Relaxed structures: FePd2Zn

The outermost plane of Zn on both faces of a (110) film of FePd2Zn was replaced by Ga, Ag or In. The film has 16 atoms in its cell. They relaxed, at the in-plane lattice that an earlier step gave it.

A (110) film of FePd2Zn, about 8 Å thick, spin-polarized, relaxed in PBEsol:
16
Lattice="7.0374 0 0 0 3.9141 0 0 0 18.8706" pbc="T T F"
Zn 3.519 1.957 6.359
Pd 1.733 0 6.517
Pd 5.305 0 6.517
Fe 0 1.957 6.78
Zn 3.519 0 8.373
Fe 0 0 8.503
Pd 1.845 1.957 8.463
Pd 5.192 1.957 8.463
Pd 1.845 0 10.408
Pd 5.192 0 10.408
Fe 0 1.957 10.368
Zn 3.519 1.957 10.498
Fe 0 0 12.091
Pd 1.733 1.957 12.353
Pd 5.305 1.957 12.353
Zn 3.519 0 12.511

A (110) film of FePd2Zn, about 8 Å thick, with Ga for the outermost Zn, spin-polarized, relaxed in PBEsol:
16
Lattice="7.0374 0 0 0 3.9141 0 0 0 19.1539" pbc="T T F"
Ga 3.519 1.957 6.442
Pd 1.874 0 6.653
Pd 5.164 0 6.653
Fe 0 1.957 6.861
Fe 0 0 8.545
Zn 3.519 0 8.608
Pd 1.795 1.957 8.6
Pd 5.243 1.957 8.6
Zn 3.519 1.957 10.546
Pd 1.795 0 10.554
Pd 5.243 0 10.554
Fe 0 1.957 10.609
Fe 0 0 12.293
Pd 1.874 1.957 12.5
Pd 5.164 1.957 12.5
Ga 3.519 0 12.712

A (110) film of FePd2Zn, about 8 Å thick, with Ag for the outermost Zn, spin-polarized, relaxed in PBEsol:
16
Lattice="7.0374 0 0 0 3.9141 0 0 0 19.1539" pbc="T T F"
Ag 3.519 1.957 6.298
Pd 1.527 0 6.649
Pd 5.51 0 6.649
Fe 0 1.957 7.036
Zn 3.519 0 8.338
Pd 1.914 1.957 8.616
Pd 5.124 1.957 8.616
Fe 0 0 8.755
Fe 0 1.957 10.399
Pd 1.914 0 10.538
Pd 5.124 0 10.538
Zn 3.519 1.957 10.816
Fe 0 0 12.118
Pd 1.527 1.957 12.505
Pd 5.51 1.957 12.505
Ag 3.519 0 12.856

A (110) film of FePd2Zn, about 8 Å thick, with In for the outermost Zn, spin-polarized, relaxed in PBEsol:
16
Lattice="7.0374 0 0 0 3.9141 0 0 0 19.1539" pbc="T T F"
In 3.519 1.957 6.154
Pd 1.682 0 6.642
Pd 5.356 0 6.642
Fe 0 1.957 6.937
Zn 3.519 0 8.503
Pd 1.851 1.957 8.606
Pd 5.186 1.957 8.606
Fe 0 0 8.66
Pd 1.851 0 10.548
Pd 5.186 0 10.548
Fe 0 1.957 10.494
Zn 3.519 1.957 10.65
Fe 0 0 12.216
Pd 1.682 1.957 12.511
Pd 5.356 1.957 12.511
In 3.519 0 13
